Computed properties of Zr4ZnCdO (P-1)

Zr4ZnCdO was derived from Zr4Zn2O (C2/m) by replacing 50% of the Zn by Cd in an ordered pattern.

How was it computed?
We optimised the atoms and lattice with plane-wave r2SCAN in our DFT code, keeping the symmetry. For comparison we relaxed it with the hybrid HSE06 (our DFT code), PBEsol (our DFT code) and the machine-learned potential SevenNet-0.

Computing times, on virtual CPUs of a shared AMD EPYC server
Method | k-points | One run
r2SCAN (our DFT code) | 6×5×5 | 2.2 min on 2 CPUs
r2SCAN (VASP) | 6×5×5 | not given
PBEsol (our DFT code) | 6×5×5 | 2.2 min on 1 CPU
r2SCAN+D3(BJ)-ATM (our DFT code) | 6×5×5 | 1.7 min on 2 CPUs
MS1 (VASP) | 6×5×5 | not given
HSE06 (our DFT code) | 6×5×5 | 1.8 min on 8 CPUs
HSE12s (our DFT code) | 6×5×5 | 2.1 min on 8 CPUs
SevenNet-0 | n/a | under 1 s on 1 CPU
One run is the wall time to compute the 14-atom cell from scratch, at fixed geometry with those k-points, plus any analysis of its bands, orbitals and charges, which differs between methods.

HSE06 tends to make a metal's bands too wide and its moments too large, so a GGA is often nearer to measurement. The density of states is a broadened average over interpolated bands, and can be 20% or more from the value at the Fermi level itself.

Where are the atoms?
data_Zr4ZnCdO
_symmetry_space_group_name_H-M 'P-1'
_symmetry_Int_Tables_number 2
_cell_length_a 5.987
_cell_length_b 6.728
_cell_length_c 6.997
_cell_angle_alpha 103.93
_cell_angle_beta 94.65
_cell_angle_gamma 106.47
loop_
_atom_site_label
_atom_site_fract_x
_atom_site_fract_y
_atom_site_fract_z
O1 0.0029 0.2489 0.0004
Cd1 0.4199 0.2677 0.662
Zn1 0.5877 0.2242 0.3273
Zr1 0.1383 0.8678 0.3445
Zr2 0.1374 0.374 0.3472
Zr3 0.2511 0.0507 0.9635
Zr4 0.7569 0.4466 0.0492

What does the calculation predict?
Method | Formation energy (eV/atom) | Volume per atom (Å³) | Bulk modulus (GPa) | Density of states within 0.4 eV of E_F (states/eV per atom)
r2SCAN | −0.939 | 18.49 | n/a | 0.73
HSE06 | −0.885 | 18.50 | n/a | 0.56
PBEsol | −0.908 | 17.97 | n/a | 0.80
SevenNet-0 | −0.647 | 19.02 | 73 | n/a

It has no band gap in r2SCAN, and the states at the Fermi level are mainly Zr d. It has none in HSE06 or HSE12s either.

What is known of its stability?
At 0 K, SevenNet-0 finds no imaginary vibration at the zone centre. Its r2SCAN energy of mixing from Zr4Zn2O and Zr4Cd2O in the C2/m structure is +18 meV/atom.